Relaxed structures: ScNiLiAl

In ScNiLiAl, every Ni atom was replaced by Pd, Ag or Au. Each began in the structure of ScNiLiAl, and the atoms and the lattice relaxed within its symmetry.

ScNiLiAl (F-43m), relaxed in PBEsol (our DFT code):
{"group": "F-43m", "cell": {"a": 6.116}, "sites": [["Al", "4a", 0, 0, 0], ["Li", "4c", 0.25, 0.25, 0.25], ["Ni", "4d", 0.25, 0.25, 0.75], ["Sc", "4b", 0, 0, 0.5]]}

ScNiLiAl (F-43m), relaxed in BLYP (VASP):
{"group": "F-43m", "cell": {"a": 6.248}, "sites": [["Al", "4b", 0, 0, 0.5], ["Li", "4d", 0.25, 0.25, 0.75], ["Ni", "4c", 0.25, 0.25, 0.25], ["Sc", "4a", 0, 0, 0]]}

ScNiLiAl (F-43m), relaxed in BEEF-vdW (VASP):
{"group": "F-43m", "cell": {"a": 6.192}, "sites": [["Al", "4b", 0, 0, 0.5], ["Li", "4d", 0.25, 0.25, 0.75], ["Ni", "4c", 0.25, 0.25, 0.25], ["Sc", "4a", 0, 0, 0]]}

ScNiLiAl (F-43m), relaxed in HSE06 (our DFT code):
{"group": "F-43m", "cell": {"a": 6.16}, "sites": [["Al", "4b", 0, 0, 0.5], ["Li", "4d", 0.25, 0.25, 0.75], ["Ni", "4c", 0.25, 0.25, 0.25], ["Sc", "4a", 0, 0, 0]]}

ScPdLiAl (started in I-4m2), relaxed in PBEsol (our DFT code):
{"group": "F-43m", "cell": {"a": 6.306}, "sites": [["Al", "4b", 0, 0, 0.5], ["Li", "4d", 0.25, 0.25, 0.75], ["Pd", "4c", 0.25, 0.25, 0.25], ["Sc", "4a", 0, 0, 0]]}

ScPdLiAl (started in I-4m2), relaxed in BLYP (VASP):
{"group": "F-43m", "cell": {"a": 6.451}, "sites": [["Al", "4b", 0, 0, 0.5], ["Li", "4d", 0.25, 0.25, 0.75], ["Pd", "4c", 0.25, 0.25, 0.25], ["Sc", "4a", 0, 0, 0]]}

ScPdLiAl (started in I-4m2), relaxed in BEEF-vdW (VASP):
{"group": "F-43m", "cell": {"a": 6.391}, "sites": [["Al", "4b", 0, 0, 0.5], ["Li", "4d", 0.25, 0.25, 0.75], ["Pd", "4c", 0.25, 0.25, 0.25], ["Sc", "4a", 0, 0, 0]]}

ScPdLiAl (started in I-4m2), relaxed in HSE06 (our DFT code):
{"group": "F-43m", "cell": {"a": 6.352}, "sites": [["Al", "4b", 0, 0, 0.5], ["Li", "4d", 0.25, 0.25, 0.75], ["Pd", "4c", 0.25, 0.25, 0.25], ["Sc", "4a", 0, 0, 0]]}

ScAgLiAl (F-43m), relaxed in PBEsol (our DFT code):
{"group": "F-43m", "cell": {"a": 6.413}, "sites": [["Ag", "4a", 0, 0, 0], ["Al", "4d", 0.25, 0.25, 0.75], ["Li", "4b", 0, 0, 0.5], ["Sc", "4c", 0.25, 0.25, 0.25]]}

ScAgLiAl (F-43m), relaxed in BLYP (VASP):
{"group": "F-43m", "cell": {"a": 6.573}, "sites": [["Ag", "4c", 0.25, 0.25, 0.25], ["Al", "4b", 0, 0, 0.5], ["Li", "4d", 0.25, 0.25, 0.75], ["Sc", "4a", 0, 0, 0]]}

ScAgLiAl (F-43m), relaxed in BEEF-vdW (VASP):
{"group": "F-43m", "cell": {"a": 6.513}, "sites": [["Ag", "4c", 0.25, 0.25, 0.25], ["Al", "4b", 0, 0, 0.5], ["Li", "4d", 0.25, 0.25, 0.75], ["Sc", "4a", 0, 0, 0]]}

ScAgLiAl (F-43m), relaxed in HSE06 (our DFT code):
{"group": "F-43m", "cell": {"a": 6.471}, "sites": [["Ag", "4c", 0.25, 0.25, 0.25], ["Al", "4b", 0, 0, 0.5], ["Li", "4d", 0.25, 0.25, 0.75], ["Sc", "4a", 0, 0, 0]]}

ScAuLiAl (F-43m), relaxed in PBEsol (our DFT code):
{"group": "F-43m", "cell": {"a": 6.366}, "sites": [["Al", "4c", 0.25, 0.25, 0.25], ["Au", "4b", 0, 0, 0.5], ["Li", "4a", 0, 0, 0], ["Sc", "4d", 0.25, 0.25, 0.75]]}

ScAuLiAl (F-43m), relaxed in BLYP (VASP):
{"group": "F-43m", "cell": {"a": 6.522}, "sites": [["Al", "4b", 0, 0, 0.5], ["Au", "4c", 0.25, 0.25, 0.25], ["Li", "4d", 0.25, 0.25, 0.75], ["Sc", "4a", 0, 0, 0]]}

ScAuLiAl (F-43m), relaxed in BEEF-vdW (VASP):
{"group": "F-43m", "cell": {"a": 6.456}, "sites": [["Al", "4b", 0, 0, 0.5], ["Au", "4c", 0.25, 0.25, 0.25], ["Li", "4d", 0.25, 0.25, 0.75], ["Sc", "4a", 0, 0, 0]]}

ScAuLiAl (F-43m), relaxed in HSE06 (our DFT code):
{"group": "F-43m", "cell": {"a": 6.404}, "sites": [["Al", "4b", 0, 0, 0.5], ["Au", "4c", 0.25, 0.25, 0.25], ["Li", "4d", 0.25, 0.25, 0.75], ["Sc", "4a", 0, 0, 0]]}

ScPdLiAl (F-43m), held on the lattice of ScNiLiAl, relaxed in r2SCAN (our DFT code):
{"group": "F-43m", "cell": {"a": 6.151}, "sites": [["Al", "4b", 0, 0, 0.5], ["Li", "4d", 0.25, 0.25, 0.75], ["Pd", "4c", 0.25, 0.25, 0.25], ["Sc", "4a", 0, 0, 0]]}

ScPdLiAl (F-43m), held on the lattice of ScNiLiAl, relaxed in PBEsol (our DFT code):
{"group": "F-43m", "cell": {"a": 6.116}, "sites": [["Al", "4d", 0.25, 0.25, 0.75], ["Li", "4b", 0, 0, 0.5], ["Pd", "4a", 0, 0, 0], ["Sc", "4c", 0.25, 0.25, 0.25]]}

ScPdLiAl (F-43m), held on the lattice of ScNiLiAl, relaxed in BLYP (VASP):
{"group": "F-43m", "cell": {"a": 6.248}, "sites": [["Al", "4b", 0, 0, 0.5], ["Li", "4d", 0.25, 0.25, 0.75], ["Pd", "4c", 0.25, 0.25, 0.25], ["Sc", "4a", 0, 0, 0]]}

ScPdLiAl (F-43m), held on the lattice of ScNiLiAl, relaxed in BEEF-vdW (VASP):
{"group": "F-43m", "cell": {"a": 6.192}, "sites": [["Al", "4b", 0, 0, 0.5], ["Li", "4d", 0.25, 0.25, 0.75], ["Pd", "4c", 0.25, 0.25, 0.25], ["Sc", "4a", 0, 0, 0]]}

ScPdLiAl (F-43m), held on the lattice of ScNiLiAl, relaxed in HSE06 (our DFT code):
{"group": "F-43m", "cell": {"a": 6.16}, "sites": [["Al", "4b", 0, 0, 0.5], ["Li", "4d", 0.25, 0.25, 0.75], ["Pd", "4c", 0.25, 0.25, 0.25], ["Sc", "4a", 0, 0, 0]]}
